Crystal record: Zr3Ti3Pb2 (P-6m2)

This crystal was derived from Ti3Sn (P63/mmc) by making a 1 + 1 superlattice of Ti and Zr (0001) planes, then replacing Sn by Pb.

How was it computed?
VASP relaxed the cell in r2SCAN, with PBE PAW potentials (Ti_sv, Zr_sv, Pb_d), a 450 eV cutoff, Gaussian smearing of 0.1 eV. That geometry also served for the hybrid HSE06 (VASP). A copy was also relaxed with PBEsol (GPAW) and the machine-learned potential MACE-MPA-0.

Computing times, on virtual CPUs of a shared Intel Xeon server
Method | k-points | One run
r2SCAN (VASP) | 7×7×7 | not given
r2SCAN (GPAW) | 7×7×7 | 3.2 min on 8 CPUs
PBEsol (GPAW) | 7×7×7 | 3.9 min on 2 CPUs
r2SCAN-L (VASP) | 7×7×7 | not given
HSE06 (VASP) | 6×6×6 | not given
MACE-MPA-0 | n/a | under 1 s on 1 CPU
PBEsol+DMFT (w2dynamics) | 8×8×8 | not given
One run is the wall time to compute the 8-atom cell from scratch, at fixed geometry with those k-points, plus any analysis of its bands, orbitals and charges, which differs between methods. HSE06 (VASP) takes its exact exchange from every second k-point along each axis. DMFT's k-points and times are for primitive cells, which can have fewer atoms, and one run covers its bands and all the iterations of its loop.

A machine-learned potential finds that this structure, once disturbed, distorts and gains at least 12 meV per atom. HSE06 tends to make a metal's bands too wide and its moments too large, so a GGA is often nearer to measurement. The density of states is a broadened average over interpolated bands, and can be 20% or more from the value at the Fermi level itself.

Where are the atoms?
{"space_group": "P-6m2 (No. 187)", "abc_angstrom": [6.184, 6.184, 5.024], "angles": [90, 90, 120], "sites": [["Zr", "3j", 0.328, 0.164, 0], ["Ti", "3k", 0.1651, 0.3303, 0.5], ["Pb", "1c", 0.3333, 0.6667, 0], ["Pb", "1f", 0.6667, 0.3333, 0.5]]}

What is known of its stability?
At 0 K, MACE-MPA-0 finds it unstable against strain.

What does the calculation predict?
Formation energy (eV/atom): r2SCAN gives −0.125, PBEsol gives −0.141, MACE-MPA-0 gives −0.076
Volume per atom (Å³): r2SCAN gives 20.80, PBEsol gives 20.05, MACE-MPA-0 gives 20.75
Density of states at E_F (states/eV per atom): r2SCAN gives 0.99, HSE06 gives 0.68, PBEsol gives 1.04

It has no band gap in r2SCAN, and the states at the Fermi level are mainly Ti d and Zr d. It has none in HSE06 either. Dynamical mean-field theory (PBEsol+DMFT in w2dynamics; U = 3.7 eV and J = 0.57 eV on Ti d) describes the paramagnet at 600 K. Such results depend on U and J. The paramagnet is a Fermi liquid. It has a mass enhancement of 1.3 and no large unscreened d moment.